Relaxed structures: W2MoVS8

In W2MoVS8, every Mo atom was replaced by Ti, Nb or Hf. Each began in the structure of W2MoVS8, and the atoms and the lattice relaxed within its symmetry.

W2MoVS8 (Pmm2), relaxed in vdW-DF-cx (SIESTA):
{"group": "Pmm2", "cell": {"a": 3.16, "b": 12.041, "c": 5.481}, "sites": [["Mo", "1b", 0, 0.5, 0.8327], ["S", "2g", 0, 0.1261, 0.8262], ["S", "2g", 0, 0.369, 0.1669], ["S", "2h", 0.5, 0.1276, 0.3395], ["S", "2h", 0.5, 0.369, 0.6669], ["V", "1c", 0.5, 0, 0.6698], ["W", "1a", 0, 0, 0.1638], ["W", "1d", 0.5, 0.5, 0.3347]]}

W2TiVS8 (Pmm2), relaxed in vdW-DF-cx (SIESTA):
{"group": "Pmm2", "cell": {"a": 3.185, "b": 11.964, "c": 5.562}, "sites": [["S", "2g", 0, 0.126, 0.8271], ["S", "2g", 0, 0.3712, 0.1685], ["S", "2h", 0.5, 0.1276, 0.339], ["S", "2h", 0.5, 0.3683, 0.6674], ["Ti", "1b", 0, 0.5, 0.8222], ["V", "1c", 0.5, 0, 0.6698], ["W", "1a", 0, 0, 0.1636], ["W", "1d", 0.5, 0.5, 0.3403]]}

W2NbVS8 (Pmm2), relaxed in PBE+D3(BJ) (VASP):
{"group": "Pmm2", "cell": {"a": 3.19, "b": 11.88, "c": 5.534}, "sites": [["Nb", "1b", 0, 0.5, 0.8291], ["S", "2g", 0, 0.126, 0.8266], ["S", "2g", 0, 0.3688, 0.1715], ["S", "2h", 0.5, 0.1274, 0.339], ["S", "2h", 0.5, 0.366, 0.6628], ["V", "1c", 0.5, 0, 0.6703], ["W", "1a", 0, 0, 0.1633], ["W", "1d", 0.5, 0.5, 0.3377]]}

W2NbVS8 (Pmm2), relaxed in vdW-DF-cx (SIESTA):
{"group": "Pmm2", "cell": {"a": 3.2, "b": 12.003, "c": 5.555}, "sites": [["Nb", "1b", 0, 0.5, 0.8292], ["S", "2g", 0, 0.1255, 0.8266], ["S", "2g", 0, 0.3694, 0.1718], ["S", "2h", 0.5, 0.1269, 0.3385], ["S", "2h", 0.5, 0.3665, 0.6628], ["V", "1c", 0.5, 0, 0.6698], ["W", "1a", 0, 0, 0.1634], ["W", "1d", 0.5, 0.5, 0.3381]]}

W2HfVS8 (Pmm2), relaxed in vdW-DF-cx (SIESTA):
{"group": "Pmm2", "cell": {"a": 3.232, "b": 12.01, "c": 5.655}, "sites": [["Hf", "1b", 0, 0.5, 0.8227], ["S", "2g", 0, 0.1242, 0.828], ["S", "2g", 0, 0.3699, 0.1789], ["S", "2h", 0.5, 0.1256, 0.3383], ["S", "2h", 0.5, 0.3632, 0.6574], ["V", "1c", 0.5, 0, 0.67], ["W", "1a", 0, 0, 0.1635], ["W", "1d", 0.5, 0.5, 0.339]]}
